Monoclinic CdCr2Al2O7 from first principles

The starting structure is that of CdAl4O7 (C2/c), with the Al on one of its sites replaced by Cr.

Method
VASP relaxed the atoms and the lattice in PBE+U, with PBE PAW potentials (O, Al, Cr_pv, Cd), a 520 eV cutoff, Gaussian smearing of 0.05 eV, U = 3.7 eV on Cr d and 3×3×5 k-points along the computed cell's own vectors. r2SCAN was run once at that geometry, with no U, from the same starting spins. Its potential for Cr has the 3p shell in the core. The spins are collinear and spin–orbit coupling is left out, so no moment has an orbital part. An atom's moment is the part within a sphere round it, so the atoms' moments needn't add up to the cell's. In a test, such moments on V to Ni lay typically 0.2 to 0.4 μB from measured ordered moments. In a test, a search of spin orders like the one below ended with antiparallel spins for three in four known antiferromagnets, and with parallel ones for seven in eight ferromagnets.

Computing times, on virtual CPUs of a shared Intel Xeon server
Method | k-points | Work | Runs | Total CPU time
PBE+U (VASP) | 3×3×5 | 1 cell of 24 atoms, relaxed | 4 | 2 h
r2SCAN (VASP) | 3×3×5 | 1 cell of 24 atoms, fixed geometry | 1 | 55 min
A total includes any relaxation, mostly from another method's geometry, and further runs for band edges, spin states, other properties or references, whose cells and meshes can differ.

A machine-learned potential finds that the relaxed structure, once disturbed, distorts and gains about 50 meV per atom or more. The PBE+U formation energy is against the pure elements, each relaxed by the same method but with no U on Cr. It includes the fitted corrections of Wang et al. (2021) that the Materials Project uses: −0.687 eV for each O and −1.999 eV for each Cr. In a test on known compounds, such values lay typically 0.05 eV per atom from measured enthalpies, and over 0.18 in one case of ten. It doesn't show whether the crystal is stable against other compounds.

Results
Property | Method and value
Net spin moment of the 24-atom cell | PBE+U gives 12.00 μB, r2SCAN gives 11.99 μB
Formation energy | PBE+U gives −2.514 eV/atom
Volume | PBE+U gives 13.28 Å³ per atom

In PBE+U the state given has parallel spins, and a gap at the computed k-points. Its spins started with sizes of 4 μB on Cr. The crystal was first relaxed from a start with parallel spins, and two other patterns of signs were then tried at that geometry. The first state is the one given. The nearest other had antiparallel spins that cancel, and lay 2 meV per atom of Cr above it. So small a difference leaves the true order open. The relaxation kept the symmetry of the atoms and their starting spins. Any distortions of under 0.02 Å were then averaged out.

Structure
The crystal is monoclinic (C2/c). Its 24-atom cell in POSCAR format:
CdCr2Al2O7
1.0
6.5217 -4.9246 -0.1646
6.5217 4.9246 -0.1646
-1.6326 0 5.0027
O Al Cr Cd
14 4 4 2
Direct
0.4494 0.5506 0.25
0.5506 0.4494 0.75
0.0708 0.174 0.5917
0.826 0.9292 0.9083
0.9292 0.826 0.4083
0.174 0.0708 0.0917
0.883 0.3505 0.1352
0.6495 0.117 0.3648
0.117 0.6495 0.8648
0.3505 0.883 0.6352
0.7558 0.6127 0.5453
0.3873 0.2442 0.9547
0.2442 0.3873 0.4547
0.6127 0.7558 0.0453
0.0858 0.2562 0.3231
0.7438 0.9142 0.1769
0.9142 0.7438 0.6769
0.2562 0.0858 0.8231
0.6806 0.5295 0.1543
0.4705 0.3194 0.3457
0.3194 0.4705 0.8457
0.5295 0.6806 0.6543
0.1582 0.8418 0.25
0.8418 0.1582 0.75

Spin moments in μB, in the same order of atoms:
PBE+U: −0.04 −0.04 0.00 0.00 0.00 0.00 −0.03 −0.03 −0.03 −0.03 −0.01 −0.01 −0.01 −0.01 0.00 0.00 0.00 0.00 2.93 2.93 2.93 2.93 0.01 0.01
r2SCAN: −0.01 −0.01 0.00 0.00 0.00 0.00 −0.01 −0.01 −0.01 −0.01 0.01 0.01 0.01 0.01 0.01 0.01 0.01 0.01 2.86 2.86 2.86 2.86 0.01 0.01